Relaxed structures: VSSe

In a sheet of VSSe, every V atom was replaced by Cr, Mn or Nb. Each began in the structure of VSSe, and the atoms and the in-plane lattice relaxed within its symmetry.

A sheet of VSSe, relaxed in PBE (VASP) (doubtful):
3
Lattice="3.2595 0 0 -1.6298 2.8228 0 0 0 16.0442" pbc="T T F"
S 1.63 0.941 6.504
V 0 0 7.905
Se 0 1.882 9.544

A sheet of CrSSe, spin-polarized, unstable to distortion according to a learned potential, relaxed in PBE (VASP):
3
Lattice="3.3795 0 0 -1.6897 2.9267 0 0 0 16.0056" pbc="T T F"
S 1.69 0.976 6.6
Cr 0 0 7.844
Se 0 1.951 9.454

A sheet of MnSSe, spin-polarized, relaxed in PBE (VASP):
3
Lattice="3.4021 0 0 -1.701 2.9463 0 0 0 15.9954" pbc="T T F"
S 1.701 0.982 6.623
Mn 0 0 7.879
Se 0 1.964 9.381

A sheet of NbSSe, relaxed in PBE (VASP):
3
Lattice="3.4346 0 0 -1.7173 2.9745 0 0 0 16.1939" pbc="T T F"
S 1.717 0.991 6.494
Nb 0 0 7.985
Se 0 1.983 9.694

A sheet of CrSSe, held on the lattice of VSSe, spin-polarized, relaxed in PBE (VASP):
3
Lattice="3.2598 0 0 -1.6299 2.8231 0 0 0 16.0442" pbc="T T F"
S 1.63 0.941 6.553
Cr 0 0 7.862
Se 0 1.882 9.537
